Relaxed structures: MgCdZn3O5

In MgCdZn3O5, every O atom was replaced by S or Te. Each began in the structure of MgCdZn3O5, and the atoms and the lattice relaxed within its symmetry.

MgCdZn3O5 (R3m), relaxed in PBE (Quantum ESPRESSO):
{"group": "R3m", "cell": {"a": 3.32, "c": 41.239}, "sites": [["Cd", "3a", 0, 0, 0.3985], ["Mg", "3a", 0, 0, 0.599], ["O", "3a", 0, 0, 0.153], ["O", "3a", 0, 0, 0.3445], ["O", "3a", 0, 0, 0.5508], ["O", "3a", 0, 0, 0.7563], ["O", "3a", 0, 0, 0.9471], ["Zn", "3a", 0, 0, 0.2012], ["Zn", "3a", 0, 0, 0.8041], ["Zn", "3a", 0, 0, 0.9954]]}
